Orthorhombic Sn4Si3GeO16 from first principles

Sn4Si3GeO16 was derived from SnGeO4 (P2/m; itself made from SnO2 by substitution) by rearranging the Ge and Sn atoms into a pattern of space group Immm, then replacing 75% of the Ge by Si in an ordered pattern.

PBE: plane-wave DFT, gave the structure
HSE06: hybrid DFT, at the PBE geometry
r2SCAN+rVV10: meta-GGA DFT, relaxed for itself

Computing times, on virtual CPUs of a shared Intel Xeon (Granite Rapids) server
Method | k-points | One run
PBE | 3×3×3 | 1.8 min on 1 CPU
r2SCAN+rVV10 | 3×3×3 | 58 s on 1 CPU
HSE06 | 2×2×2 | 3.2 min on 2 CPUs
One run is the wall time to compute the 24-atom cell from scratch, at fixed geometry with those k-points, plus any analysis of its bands, orbitals and charges, which differs between methods.

Property | Method and value
Band gap (eV) | PBE gives 1.52, HSE06 gives 3.32, r2SCAN+rVV10 gives 2.71
Formation energy (eV/atom) | PBE gives −1.864, r2SCAN+rVV10 gives −2.206
Volume per atom (Å³) | PBE gives 10.51, r2SCAN+rVV10 gives 10.03
Harmonic-mean electron mass (m_e) | PBE gives 0.244, r2SCAN+rVV10 gives 0.290

In PBE the gap is direct in this ordered cell; the valence edge is mainly O p; the conduction edge is mainly Sn s and O s.

At 0 K, PBE finds it unstable, with imaginary vibration at the zone centre (down to 140i cm⁻¹).

data_Sn4Si3GeO16
_symmetry_space_group_name_H-M 'Imm2'
_symmetry_Int_Tables_number 44
_cell_length_a 6.48
_cell_length_b 6.506
_cell_length_c 11.962
_cell_angle_alpha 90
_cell_angle_beta 90
_cell_angle_gamma 90
loop_
_atom_site_label
_atom_site_fract_x
_atom_site_fract_y
_atom_site_fract_z
O1 0 0.2913 0.4877
O2 0 0.325 0.2427
O3 0 0.3013 0.0188
O4 0 0.3082 0.751
O5 0.1882 0 0.8913
O6 0.1943 0 0.6101
O7 0.1842 0 0.3872
O8 0.1851 0 0.1116
Ge1 0 0.5 0.3736
Si1 0 0.5 0.1232
Sn1 0.5 0 0.3868
Sn2 0.5 0 0.1155
Si2 0 0 0.0034
Sn3 0 0 0.7489
Si3 0 0 0.4986
Sn4 0 0 0.2492